Monoclinic GaInB2N4 from first principles

This crystal was derived from ScInAl2N4 (P2/m; itself made from ScN by substitution) by replacing Sc by Ga, then replacing Al by B.

Method
VASP relaxed the cell in PBEsol, with PBE PAW potentials (B, N, Ga_d, In_d), a 520 eV cutoff, Gaussian smearing of 0.02 eV. That geometry also served for the hybrid PBE0@PBE (GPAW). A copy was also relaxed with the machine-learned potential MACE-MPA-0.

Computing times, on virtual CPUs of a shared server
Method | k-points | One run
PBEsol (VASP) | 5×8×5 | not given
r2SCAN (GPAW) | 5×8×5 | 3.7 min on 4 CPUs
PBE0@PBE (GPAW) | 3×5×3 | 2.6 min on 2 CPUs
MACE-MPA-0 | n/a | under 1 s on 1 CPU
One run is the wall time to compute the 8-atom cell from scratch, at fixed geometry with those k-points, plus any analysis of its bands, orbitals and charges, which differs between methods.

An atom moved by 1.1 Å as the cell relaxed, so its bonds may not be those that it was built with. The cell's proportions changed by 108% as it relaxed. The PBE0@PBE k-mesh misses a band edge, which was reached by a step of 0.71 eV along the PBEsol bands.

Properties
Property | Method and value
Band gap (eV) | PBEsol gives 1.53, PBE0@PBE gives 3.45
Formation energy (eV/atom) | PBEsol gives −0.387, MACE-MPA-0 gives −0.371
Volume per atom (Å³) | PBEsol gives 11.19, MACE-MPA-0 gives 11.69
Mean static permittivity | PBEsol gives 15.0

In PBEsol the gap is indirect; the valence edge is mainly N p; the conduction edge is mainly Ga s and B p.

Stability
At 0 K, PBEsol finds no imaginary vibration at the zone centre.

Structure
data_GaInB2N4
_symmetry_space_group_name_H-M 'P2/m'
_symmetry_Int_Tables_number 10
_cell_length_a 5.193
_cell_length_b 3.266
_cell_length_c 5.67
_cell_angle_alpha 90
_cell_angle_beta 111.39
_cell_angle_gamma 90
loop_
_atom_site_label
_atom_site_fract_x
_atom_site_fract_y
_atom_site_fract_z
N1 0.2246 0 0.3866
N2 0.7769 0.5 0.0765
B1 0.5 0.5 0
B2 0.5 0 0.5
Ga1 0 0 0
In1 0 0.5 0.5